Computed properties of MoNbTaReSe8 (Pmm2)

MoNbTaReSe8 was built from MoVRe2Se8 (Pmm2; itself made from MoSe2 by substitution) by replacing V by Nb, then replacing 50% of the Re by Ta in an ordered pattern.

Method
GPAW relaxed the cell in PBE+D3(BJ), with GPAW's PBE PAW data sets, plane waves to 500 eV, Gaussian smearing of 0.1 eV, D3(BJ) dispersion.

Computing times, on virtual CPUs of a shared server
Method | k-points | One run
PBE+D3(BJ) (GPAW) | 10×3×6 | 2.7 min on 6 CPUs
r2SCAN (VASP) | 10×3×6 | not given
One run is the wall time to compute the 12-atom cell from scratch, at fixed geometry with those k-points, plus any analysis of its bands, orbitals and charges, which differs between methods.

The density of states is a broadened average over interpolated bands, and can be 20% or more from the value at the Fermi level itself. The orbitals' densities at the program's own Fermi level add up to more than the PBE+D3(BJ) density of states. Two such values in three are over 10% too low, and some by half.

Properties
Formation energy (eV/atom): PBE+D3(BJ) gives −0.711
Volume per atom (Å³): PBE+D3(BJ) gives 20.14
Density of states within 0.4 eV of E_F (states/eV per atom): PBE+D3(BJ) gives 0.29

It has no band gap in PBE+D3(BJ), and the states at the Fermi level are mainly Mo d, Nb d and Se p.

Structure
The crystal is orthorhombic (Pmm2). Its primitive cell in extended XYZ format, in Å:
12
Lattice="0 3.3283 0 0 0 12.5956 5.7662 0 0" pbc="T T T"
Nb 4.777 1.664 6.298
Se 3.816 0 7.998
Se 4.852 1.664 1.696
Se 3.816 0 4.598
Se 4.852 1.664 10.899
Se 0.976 1.664 7.957
Se 1.896 0 1.657
Se 0.976 1.664 4.638
Se 1.896 0 10.939
Mo 1.933 0 6.298
Ta 3.854 0 0
Re 0.954 1.664 0